Relaxed structures: SiO2

One point defect at a time was put into SiO2: O vacancy; Si vacancy; O interstitial. The perfect cell has 24 atoms. Its lattice was held, and the atoms relaxed.

A neutral O interstitial in SiO2 (P41212), 24-atom cell, relaxed in PBEsol (Quantum ESPRESSO):
25
Lattice="-5.0257 5.0257 0 -5.0257 -5.0257 0 5.0257 0 7.003" pbc="T T T"
Si -3.518 1.475 0.055
O -3.822 -1.859 0.405
O -3.726 3.032 0.491
O -8.008 0.71 1.082
O -3.841 0.602 1.376
Si -4.084 -0.956 1.732
O 0.711 0.392 1.656
Si -4.118 3.783 1.877
O -5.645 -1.034 2.141
O -0.594 -1.618 2.331
O -3.137 -1.374 2.981
O -3.04 3.49 3.055
Si -1.458 3.525 3.438
Si -1.638 -1.571 3.568
O -0.916 2.031 3.764
O -1.539 -3.008 4.28
O -1.287 -0.414 4.655
O -1.213 4.489 4.724
Si -0.9 1.101 5.084
Si -1.049 -4.086 5.372
O -4.525 1.148 5.82
O 0.557 1.098 5.796
O -1.966 1.785 6.095
O 3.046 1.139 6.68
Si -3.395 1.716 6.829
